Relaxed structures: Te

Films of Te with (0001) faces were cut to different thicknesses. Each has the bulk's composition, and bare surfaces. The in-plane lattice was held at the bulk's, and all atoms relaxed.

The (0001) surface of Te (P3121), 11.9 Å film, relaxed in PBEsol (Quantum ESPRESSO):
6
Lattice="4.3005 0 0 -2.1503 3.7244 0 0 0 22.9582" pbc="T T F"
Te -0.714 1.24 6.697
Te 1.438 2.481 8.463
Te -0.714 3.723 10.239
Te 3.581 1.243 12.719
Te 1.429 2.486 14.495
Te 1.431 0.001 16.261
